Relaxed structures: LiAg3I4

Biaxial strain was applied to LiAg3I4 in the (001) plane. Positive strain is tensile. The atoms and the rest of the lattice relaxed, so that the only stress is the imposed one.

LiAg3I4 (I-42m), relaxed in PBEsol+D3 (SIESTA):
{"group": "I-42m", "cell": {"a": 6.387, "c": 12.804}, "sites": [["Ag", "2b", 0, 0, 0.5], ["Ag", "4d", 0, 0.5, 0.25], ["I", "8i", 0.2433, 0.2433, 0.8781], ["Li", "2a", 0, 0, 0]]}

LiAg3I4 (I-42m), +1% biaxial strain in the (001) plane, relaxed in r2SCAN (our DFT code):
{"group": "I-42m", "cell": {"a": 6.601, "c": 12.844}, "sites": [["Ag", "2b", 0, 0, 0.5], ["Ag", "4d", 0, 0.5, 0.25], ["I", "8i", 0.2449, 0.2449, 0.8774], ["Li", "2a", 0, 0, 0]]}

LiAg3I4 (I-42m), +1% biaxial strain in the (001) plane, relaxed in PBEsol (our DFT code):
{"group": "I-42m", "cell": {"a": 6.485, "c": 12.634}, "sites": [["Ag", "2b", 0, 0, 0.5], ["Ag", "4d", 0, 0.5, 0.25], ["I", "8i", 0.2468, 0.2468, 0.8766], ["Li", "2a", 0, 0, 0]]}

LiAg3I4 (I-42m), +1% biaxial strain in the (001) plane, relaxed in PBEsol+D3 (SIESTA):
{"group": "I-42m", "cell": {"a": 6.452, "c": 12.572}, "sites": [["Ag", "2b", 0, 0, 0.5], ["Ag", "4d", 0, 0.5, 0.25], ["I", "8i", 0.2434, 0.2434, 0.8782], ["Li", "2a", 0, 0, 0]]}

LiAg3I4 (I-42m), +2% biaxial strain in the (001) plane, relaxed in r2SCAN (our DFT code):
{"group": "I-42m", "cell": {"a": 6.666, "c": 12.627}, "sites": [["Ag", "2b", 0, 0, 0.5], ["Ag", "4d", 0, 0.5, 0.25], ["I", "8i", 0.2452, 0.2452, 0.8774], ["Li", "2a", 0, 0, 0]]}

LiAg3I4 (I-42m), +2% biaxial strain in the (001) plane, relaxed in PBEsol (our DFT code):
{"group": "I-42m", "cell": {"a": 6.549, "c": 12.427}, "sites": [["Ag", "2b", 0, 0, 0.5], ["Ag", "4d", 0, 0.5, 0.25], ["I", "8i", 0.2472, 0.2472, 0.8766], ["Li", "2a", 0, 0, 0]]}

LiAg3I4 (I-42m), +2% biaxial strain in the (001) plane, relaxed in PBEsol+D3 (SIESTA):
{"group": "I-42m", "cell": {"a": 6.516, "c": 12.338}, "sites": [["Ag", "2b", 0, 0, 0.5], ["Ag", "4d", 0, 0.5, 0.25], ["I", "8i", 0.2436, 0.2436, 0.8782], ["Li", "2a", 0, 0, 0]]}

LiAg3I4 (I-42m), +3% biaxial strain in the (001) plane, relaxed in r2SCAN (our DFT code):
{"group": "I-42m", "cell": {"a": 6.731, "c": 12.405}, "sites": [["Ag", "2b", 0, 0, 0.5], ["Ag", "4d", 0, 0.5, 0.25], ["I", "8i", 0.2454, 0.2454, 0.8774], ["Li", "2a", 0, 0, 0]]}

LiAg3I4 (I-42m), +3% biaxial strain in the (001) plane, relaxed in PBEsol (our DFT code):
{"group": "I-42m", "cell": {"a": 6.613, "c": 12.215}, "sites": [["Ag", "2b", 0, 0, 0.5], ["Ag", "4d", 0, 0.5, 0.25], ["I", "8i", 0.2475, 0.2475, 0.8766], ["Li", "2a", 0, 0, 0]]}

LiAg3I4 (I-42m), +3% biaxial strain in the (001) plane, relaxed in PBEsol+D3 (SIESTA):
{"group": "I-42m", "cell": {"a": 6.579, "c": 12.103}, "sites": [["Ag", "2b", 0, 0, 0.5], ["Ag", "4d", 0, 0.5, 0.25], ["I", "8i", 0.2438, 0.2438, 0.8783], ["Li", "2a", 0, 0, 0]]}

LiAg3I4 (I-42m), +3% biaxial strain in the (001) plane, other dimensions held, relaxed in r2SCAN (our DFT code):
{"group": "I-42m", "cell": {"a": 6.731, "c": 13.055}, "sites": [["Ag", "2b", 0, 0, 0.5], ["Ag", "4d", 0, 0.5, 0.25], ["I", "8i", 0.2477, 0.2477, 0.8761], ["Li", "2a", 0, 0, 0]]}

LiAg3I4 (I-42m), +3% biaxial strain in the (001) plane, other dimensions held, relaxed in PBEsol (our DFT code):
{"group": "I-42m", "cell": {"a": 6.613, "c": 12.838}, "sites": [["Ag", "2b", 0, 0, 0.5], ["Ag", "4d", 0, 0.5, 0.25], ["I", "8i", 0.2498, 0.2498, 0.375], ["Li", "2a", 0, 0, 0]]}

LiAg3I4 (I-42m), +3% biaxial strain in the (001) plane, other dimensions held, relaxed in PBEsol+D3 (SIESTA):
{"group": "I-42m", "cell": {"a": 6.579, "c": 12.801}, "sites": [["Ag", "2b", 0, 0, 0.5], ["Ag", "4d", 0, 0.5, 0.25], ["I", "8i", 0.2464, 0.2464, 0.8768], ["Li", "2a", 0, 0, 0]]}
